Relaxed structures from a DFT study of Ge on Al's site in AlP (F-43m)

They can include metastable forms, forms that only their symmetry keeps from distorting, and reference structures, such as a clean host or a free molecule. Many lattices were held, and may come from another functional.

A supercell with the defect (31 Al, 1 Ge and 32 P atoms, charge +1), relaxed in r2SCAN:
64
Lattice="0 10.945 0 -10.945 0 0 0 0 10.945" pbc="T T T"
Al -5.472 0.001 -0.001
Ge 0 0.001 0
Al -2.746 2.746 0.026
Al -5.472 5.473 0
Al 0 5.473 -0.001
Al -8.199 8.199 0.025
P -9.585 1.36 1.361
P -4.111 1.368 1.369
P -6.847 4.098 1.369
P -1.369 4.11 1.369
P -9.577 6.834 1.369
P -4.099 6.846 1.369
P -6.835 9.576 1.369
P -1.361 9.584 1.361
Al -2.745 0.026 2.745
Al -5.474 2.74 2.739
Al -0.026 2.747 2.746
Al -8.205 5.471 2.739
Al -2.739 5.475 2.739
Al -10.919 8.199 2.746
Al -5.47 8.206 2.739
Al -8.198 10.919 2.746
P -6.847 1.369 4.099
P -1.369 1.368 4.111
P -9.576 4.098 4.099
P -4.106 4.105 4.106
P -6.84 6.839 4.106
P -1.37 6.846 4.099
P -9.577 9.576 4.111
P -4.099 9.576 4.099
Al -5.472 0 5.472
Al 0 0.001 5.472
Al -8.205 2.74 5.47
Al -2.739 2.74 5.474
Al -5.472 5.473 5.472
Al 0 5.473 5.472
Al -8.205 8.206 5.474
Al -2.74 8.206 5.47
P -9.577 1.368 6.835
P -4.099 1.369 6.847
P -6.84 4.105 6.84
P -1.369 4.098 6.847
P -9.576 6.846 6.847
P -4.106 6.839 6.84
P -6.847 9.576 6.847
P -1.369 9.576 6.835
Al -8.199 0.026 8.199
Al -10.918 2.747 8.198
Al -5.47 2.74 8.205
Al -8.205 5.475 8.205
Al -2.739 5.471 8.205
Al -5.474 8.206 8.205
Al -0.025 8.2 8.199
Al -2.746 10.919 8.198
P -6.835 1.368 9.577
P -1.361 1.36 9.585
P -9.577 4.11 9.577
P -4.099 4.098 9.577
P -6.847 6.846 9.577
P -1.369 6.834 9.577
P -9.585 9.584 9.585
P -4.111 9.576 9.577
Al -8.199 2.747 10.918
Al -2.746 8.2 10.919

A supercell with the defect (107 Al, 1 Ge and 108 P atoms, charge +1), relaxed in r2SCAN:
216
Lattice="0 16.4175 0 -16.4175 0 0 0 0 16.4175" pbc="T T T"
Al -10.933 0 0
Al -5.484 0 0
Ge -0.001 -0.001 0.001
Al -8.209 2.738 0
Al -2.747 2.747 0.028
Al -5.47 5.47 0.001
Al 0 5.484 0
Al -13.679 8.209 0
Al -8.209 8.209 0
Al -2.738 8.209 0
Al -10.947 10.947 0.001
Al -5.47 10.947 -0.002
Al 0 10.933 0
Al -13.671 13.671 0.028
Al -8.209 13.679 0
P -15.057 1.36 1.359
P -9.575 1.369 1.369
P -4.113 1.368 1.369
P -12.322 4.096 1.37
P -6.841 4.105 1.367
P -1.369 4.113 1.369
P -15.049 6.843 1.369
P -9.579 6.838 1.367
P -4.105 6.841 1.367
P -12.313 9.576 1.367
P -6.838 9.579 1.368
P -1.369 9.575 1.369
P -15.049 12.304 1.369
P -9.577 12.312 1.367
P -4.096 12.321 1.37
P -12.304 15.049 1.369
P -6.843 15.049 1.369
P -1.361 15.056 1.361
Al -8.209 0 2.738
Al -2.747 0.028 2.747
Al -10.942 2.735 2.735
Al -5.48 2.743 2.743
Al -0.028 2.747 2.747
Al -13.682 5.476 2.735
Al -8.209 5.474 2.737
Al -2.743 5.48 2.743
Al -10.944 8.208 2.737
Al -5.474 8.209 2.737
Al 0 8.209 2.738
Al -13.675 10.937 2.743
Al -8.208 10.944 2.737
Al -2.736 10.942 2.736
Al -16.39 13.67 2.747
Al -10.937 13.675 2.743
Al -5.476 13.682 2.736
Al -13.671 16.39 2.747
P -12.322 1.37 4.096
P -6.841 1.367 4.105
P -1.369 1.368 4.113
P -15.048 4.095 4.096
P -9.578 4.103 4.103
P -4.106 4.105 4.106
P -12.314 6.839 4.104
P -6.841 6.841 4.104
P -1.367 6.841 4.105
P -15.05 9.576 4.105
P -9.577 9.576 4.104
P -4.104 9.578 4.104
P -12.312 12.312 4.106
P -6.84 12.314 4.104
P -1.37 12.321 4.096
P -15.049 15.049 4.113
P -4.096 15.047 4.096
P -9.577 15.05 4.105
Al -10.947 -0.001 5.47
Al -5.47 0.002 5.47
Al 0 0 5.484
Al -13.682 2.735 5.475
Al -8.21 2.737 5.474
Al -2.743 2.743 5.48
Al -10.945 5.473 5.473
Al -5.475 5.475 5.475
Al -0.001 5.47 5.47
Al -13.681 8.208 5.474
Al -8.209 8.209 5.473
Al -2.737 8.209 5.474
Al -10.943 10.943 5.475
Al -5.473 10.944 5.473
Al 0.002 10.947 5.47
Al -13.675 13.675 5.48
Al -8.208 13.681 5.474
Al -2.736 13.682 5.476
P -15.049 1.369 6.843
P -9.579 1.367 6.838
P -4.105 1.367 6.841
P -12.314 4.103 6.839
P -6.841 4.104 6.841
P -1.367 4.105 6.841
P -15.05 6.838 6.838
P -9.577 6.84 6.84
P -4.104 6.841 6.841
P -12.314 9.576 6.841
P -6.841 9.577 6.841
P -1.368 9.579 6.838
P -15.05 12.312 6.841
P -9.577 12.313 6.841
P -4.104 12.314 6.84
P -6.838 15.05 6.838
P -1.369 15.049 6.843
P -12.313 15.05 6.841
Al -13.679 0 8.209
Al -8.209 0 8.209
Al -2.738 0 8.209
Al -10.943 2.737 8.208
Al -5.474 2.737 8.21
Al 0 2.738 8.209
Al -13.681 5.474 8.208
Al -8.209 5.473 8.209
Al -2.737 5.474 8.209
Al -10.944 8.209 8.209
Al -5.473 8.209 8.209
Al 0 8.209 8.209
Al -13.681 10.944 8.21
Al -8.209 10.944 8.209
Al -2.737 10.944 8.208
Al -10.944 13.681 8.209
Al -5.474 13.681 8.208
Al 0 13.679 8.209
P -12.312 1.367 9.576
P -6.838 1.367 9.579
P -1.369 1.369 9.575
P -15.05 4.105 9.576
P -9.576 4.104 9.576
P -4.104 4.103 9.578
P -12.314 6.841 9.576
P -6.84 6.84 9.577
P -1.367 6.838 9.579
P -15.05 9.579 9.579
P -9.577 9.577 9.577
P -4.104 9.576 9.577
P -12.314 12.314 9.578
P -6.841 12.313 9.577
P -1.367 12.312 9.577
P -15.049 15.049 9.575
P -9.579 15.05 9.579
P -4.105 15.05 9.577
Al -10.947 0.002 10.947
Al -5.47 -0.001 10.947
Al 0 0 10.933
Al -13.674 2.743 10.937
Al -8.208 2.737 10.943
Al -2.735 2.736 10.942
Al -16.416 5.47 10.947
Al -10.942 5.475 10.942
Al -5.473 5.473 10.945
Al -13.681 8.21 10.943
Al -8.209 8.209 10.944
Al -2.737 8.208 10.944
Al -10.945 10.945 10.945
Al -5.475 10.943 10.943
Al -0.001 10.947 10.947
Al -13.682 13.682 10.942
Al -8.209 13.681 10.944
Al -2.743 13.675 10.937
P -15.049 1.369 12.304
P -9.576 1.367 12.312
P -4.096 1.37 12.322
P -12.312 4.106 12.312
P -6.839 4.103 12.314
P -1.37 4.096 12.322
P -15.05 6.841 12.312
P -9.576 6.841 12.314
P -4.104 6.839 12.314
P -12.314 9.578 12.314
P -6.841 9.576 12.314
P -1.367 9.576 12.313
P -15.048 12.322 12.322
P -9.578 12.314 12.314
P -4.106 12.312 12.312
P -12.322 15.048 12.322
P -1.369 15.049 12.304
P -6.841 15.05 12.313
Al -13.67 0.029 13.67
Al -8.209 0 13.679
Al -16.389 2.747 13.67
Al -10.937 2.743 13.674
Al -5.475 2.735 13.682
Al -13.674 5.481 13.674
Al -8.208 5.474 13.681
Al -2.735 5.476 13.682
Al -10.943 8.21 13.681
Al -5.474 8.208 13.681
Al 0 8.209 13.679
Al -13.682 10.942 13.682
Al -8.21 10.944 13.681
Al -2.743 10.937 13.675
Al -10.942 13.682 13.682
Al -5.48 13.675 13.675
Al -0.028 13.671 13.671
Al -2.747 16.39 13.671
P -12.304 1.369 15.049
P -6.843 1.369 15.049
P -15.049 4.114 15.049
P -4.096 4.096 15.048
P -1.369 6.843 15.049
P -15.049 9.575 15.049
P -12.322 12.322 15.048
P -1.369 12.304 15.049
P -9.575 15.049 15.049
P -4.113 15.049 15.049
P -1.359 1.36 15.057
P -9.576 4.105 15.05
P -12.312 6.841 15.05
P -6.838 6.838 15.05
P -9.579 9.579 15.05
P -4.105 9.576 15.05
P -6.841 12.312 15.05
P -15.057 15.058 15.057
Al -13.67 2.747 16.389
Al -10.947 5.47 16.416
Al -2.747 13.67 16.39

A supercell with the defect (31 Al, 1 Ge and 32 P atoms, charge +1), relaxed in HSE06 with r2SCAN's correction to the forces for the k-mesh:
64
Lattice="0 10.9393 0 -10.9393 0 0 0 0 10.9393" pbc="T T T"
Al -5.469 0.001 -0.001
Al -2.744 2.745 0.026
Al -5.469 5.47 0
Al 0 5.47 -0.001
Al -8.194 8.195 0.026
P -9.582 1.357 1.359
P -4.109 1.367 1.368
P -6.843 4.096 1.369
P -1.368 4.108 1.368
P -9.572 6.83 1.368
P -4.097 6.843 1.368
P -6.831 9.571 1.368
P -1.357 9.582 1.357
Al -2.743 0.026 2.743
Al -5.471 2.739 2.738
Al -0.026 2.745 2.744
Al -8.2 5.468 2.738
Al -2.738 5.472 2.738
Al -10.913 8.196 2.744
Al -5.467 8.201 2.738
Al -8.194 10.914 2.744
P -6.843 1.368 4.097
P -1.368 1.367 4.109
P -9.572 4.096 4.097
P -4.103 4.103 4.103
P -6.837 6.836 4.103
P -1.369 6.843 4.097
P -9.572 9.571 4.109
P -4.097 9.571 4.097
Al -5.469 0 5.469
Al 0 0.001 5.469
Al -8.2 2.739 5.468
Al -2.738 2.739 5.471
Al -5.469 5.47 5.469
Al 0 5.47 5.469
Al -8.2 8.201 5.471
Al -2.738 8.201 5.467
P -9.572 1.367 6.831
P -4.097 1.368 6.843
P -6.837 4.102 6.837
P -1.369 4.096 6.843
P -9.572 6.842 6.843
P -4.103 6.836 6.837
P -6.843 9.571 6.843
P -1.368 9.571 6.831
Al -8.195 0.026 8.195
Al -10.913 2.745 8.195
Al -5.468 2.739 8.2
Al -8.2 5.472 8.2
Al -2.738 5.468 8.2
Al -5.471 8.201 8.2
Al -0.026 8.195 8.194
Al -2.744 10.914 8.194
P -6.832 1.367 9.572
P -1.359 1.357 9.582
P -9.572 4.108 9.572
P -4.097 4.096 9.572
P -6.843 6.842 9.572
P -1.368 6.83 9.572
P -9.582 9.581 9.582
P -4.109 9.571 9.572
Ge -10.938 0.001 10.938
Al -8.195 2.745 10.913
Al -2.743 8.196 10.913

A supercell with the defect (31 Al, 1 Ge and 32 P atoms, charge +1), relaxed in PBEsol with r2SCAN's correction to the forces for the k-mesh:
64
Lattice="0 10.9427 0 -10.9427 0 0 0 0 10.9427" pbc="T T T"
Al -5.471 0.001 -0.001
Ge 0 0 0
Al -2.745 2.746 0.025
Al -5.471 5.472 -0.001
Al 0 5.472 -0.001
Al -8.197 8.198 0.025
P -9.58 1.363 1.364
P -4.111 1.368 1.369
P -6.845 4.098 1.37
P -1.369 4.11 1.369
P -9.575 6.832 1.369
P -4.099 6.844 1.37
P -6.833 9.574 1.369
P -1.364 9.578 1.364
Al -2.745 0.026 2.745
Al -5.472 2.74 2.739
Al -0.025 2.746 2.745
Al -8.203 5.47 2.739
Al -2.739 5.473 2.739
Al -10.917 8.197 2.746
Al -5.47 8.204 2.739
Al -8.197 10.917 2.745
P -6.845 1.369 4.098
P -1.369 1.368 4.111
P -9.574 4.098 4.098
P -4.105 4.104 4.105
P -6.839 6.838 4.105
P -1.37 6.844 4.099
P -9.575 9.574 4.111
P -4.099 9.573 4.099
Al -5.471 0.001 5.471
Al 0 0.001 5.471
Al -8.202 2.74 5.469
Al -2.739 2.74 5.472
Al -5.471 5.472 5.471
Al 0.001 5.472 5.471
Al -8.203 8.204 5.472
Al -2.739 8.204 5.47
P -9.575 1.368 6.832
P -4.098 1.369 6.845
P -6.839 4.104 6.839
P -1.37 4.098 6.845
P -9.574 6.844 6.845
P -4.105 6.838 6.839
P -6.845 9.573 6.845
P -1.369 9.574 6.833
Al -8.197 0.027 8.197
Al -10.916 2.746 8.197
Al -5.469 2.74 8.202
Al -8.202 5.474 8.202
Al -2.739 5.47 8.203
Al -5.472 8.204 8.203
Al -0.025 8.198 8.197
Al -2.745 10.917 8.197
P -6.832 1.368 9.575
P -1.363 1.363 9.58
P -9.575 4.111 9.575
P -4.098 4.098 9.574
P -6.845 6.844 9.574
P -1.369 6.832 9.575
P -9.58 9.579 9.58
P -4.111 9.574 9.575
Al -8.197 2.746 10.916
Al -2.745 8.197 10.917
